HfZrGe2O8 (P-4m2)

HfZrGe2O8 was built from HfZrTi2O8 (P-4m2; itself made from HfO2 by substitution) by replacing Ti by Ge.

Structure relaxed by PBE in the program VASP. Relaxed separately: the machine-learned potential MACE-MPA-0.

Computing times, on virtual CPUs of a shared server
Method | k-points | One run
PBE (VASP) | 9×9×3 | 3.6 min on 1 CPU
MACE-MPA-0 | n/a | under 1 s on 1 CPU
One run is the wall time to compute the 12-atom cell from scratch, at fixed geometry with those k-points, plus any analysis of its bands, orbitals and charges, which differs between methods.

A machine-learned potential finds that this structure, once disturbed, distorts and gains at least 138 meV per atom.

Band gap (eV): PBE gives 0.97
Formation energy (eV/atom): PBE gives −2.317, MACE-MPA-0 gives −2.474
Volume per atom (Å³): PBE gives 10.94, MACE-MPA-0 gives 10.92
Harmonic-mean electron mass (m_e): PBE gives 0.253
Harmonic-mean hole mass (m_e): PBE gives 1.64

In PBE the gap is direct; the valence edge is mainly O p; the conduction edge is mainly Ge s and O p.

At 0 K, MACE-MPA-0 finds it unstable, with imaginary vibration at the zone centre (down to 84i cm⁻¹).

data_HfZrGe2O8
_symmetry_space_group_name_H-M 'P-4m2'
_symmetry_Int_Tables_number 115
_cell_length_a 3.46
_cell_length_b 3.46
_cell_length_c 10.959
_cell_angle_alpha 90
_cell_angle_beta 90
_cell_angle_gamma 90
loop_
_atom_site_label
_atom_site_fract_x
_atom_site_fract_y
_atom_site_fract_z
O1 0 0.5 0.3269
O2 0.5 0 0.4101
O3 0.5 0 0.1704
O4 0 0.5 0.0879
Ge1 0.5 0.5 0.2486
Zr1 0 0 0.5
Hf1 0 0 0

Hf has 8 O at 1.98 to 2.55 Å; Zr has 8 O at 1.99 to 2.57 Å; Ge has 8 O at 1.93 to 2.48 Å.